Hexagonal Ta2Co3P from first principles

The starting structure is that of Ta2V3Si (P63/mmc), with V replaced by Co, and Si replaced by P.

VASP relaxed the atoms and the lattice in PBE, with PBE PAW potentials (P, Co, Ta_pv), a 520 eV cutoff, Gaussian smearing of 0.1 eV and 6×6×4 k-points along the computed cell's own vectors. The spins are collinear and spin–orbit coupling is left out, so no moment has an orbital part. An atom's moment is the part within a sphere round it, so the atoms' moments needn't add up to the cell's.

Computing times, on virtual CPUs of a shared Intel Xeon server
Method | k-points | Work | Runs | Total CPU time
PBE (VASP) | 6×6×4 | 1 cell of 12 atoms, relaxed | 5 | 4.1 h
A total includes any relaxation, mostly from another method's geometry, and further runs for band edges, spin states, other properties or references, whose cells and meshes can differ.

The PBE formation energy is against the pure elements, each relaxed by the same method, and has no fitted corrections. In a test on known compounds, such values lay typically 0.05 eV per atom from measured enthalpies, and over 0.18 in one case of ten. It doesn't show whether the crystal is stable against other compounds.

The crystal is hexagonal, P63/mmc (No. 194), with a = 4.824 Å, c = 7.459 Å. These and the sites are of the conventional cell, and the computed one has 12 atoms.

Element | Site | Position | Spin moment in PBE (μB)
P | 2a | 0, 0, 0 | 0.00
Co | 6h | 0.1677, 0.3353, 1/4 | 0.00
Ta | 4f | 2/3, 1/3, 0.0590 | 0.00

Net spin moment of the 12-atom cell: PBE gives 0.00 μB
Formation energy: PBE gives −0.509 eV/atom
Volume: PBE gives 12.53 Å³ per atom

In PBE the state given has no atom with a moment of 0.1 μB or more, and no gap or one of under 0.1 eV. Its spins started with sizes of 2.5 μB on Co. The crystal was first relaxed from a start with parallel spins, and two other patterns of signs were then tried at that geometry. Both ended with much the same moments as the first. An order that wasn't tried may lie lower. The relaxation kept the symmetry of the atoms and their starting spins. Any distortions of under 0.02 Å were then averaged out.